Relaxed structures: In2GaP2Sb

In In2GaP2Sb, one Ga atom in 4 was replaced by Fe or Pb. All runs used one cell of 24 atoms, in which the atoms and the lattice relaxed.

Fe substituting for Ga in In2GaP2Sb (P3m1), 1 in 4, spin-polarized, relaxed in PBEsol (Quantum ESPRESSO):
{"group": "P3m1", "cell": {"a": 8.251, "c": 10.48}, "sites": [["Fe", "1a", 0, 0, 0.6662], ["Ga", "3d", 0.0069, 0.5034, 0.6653], ["In", "1b", "1/3", "2/3", 0.9714], ["In", "1c", "2/3", "1/3", 0.3685], ["In", "3d", 0.1668, 0.3336, 0.3741], ["In", "3d", 0.3287, 0.1643, 0.9702], ["P", "1a", 0, 0, 0.882], ["P", "1c", "2/3", "1/3", 0.6076], ["P", "3d", 0.1605, 0.3211, 0.612], ["P", "3d", 0.5004, 0.0007, 0.8925], ["Sb", "1b", "1/3", "2/3", 0.2412], ["Sb", "3d", 0.3309, 0.1655, 0.2402]]}

Pb substituting for Ga in In2GaP2Sb (P3m1), 1 in 4, spin-polarized, relaxed in PBEsol (Quantum ESPRESSO):
{"group": "P3m1", "cell": {"a": 8.508, "c": 10.403}, "sites": [["Ga", "3d", 0.0018, 0.5009, 0.6696], ["In", "1b", "1/3", "2/3", 0.963], ["In", "1c", "2/3", "1/3", 0.3672], ["In", "3d", 0.1717, 0.3435, 0.3605], ["In", "3d", 0.3338, 0.1669, 0.9777], ["P", "1a", 0, 0, 0.9076], ["P", "1c", "2/3", "1/3", 0.6097], ["P", "3d", 0.1849, 0.3698, 0.6022], ["P", "3d", 0.5011, 0.0023, 0.8973], ["Pb", "1a", 0, 0, 0.649], ["Sb", "1b", "1/3", "2/3", 0.2315], ["Sb", "3d", 0.3334, 0.1667, 0.25]]}
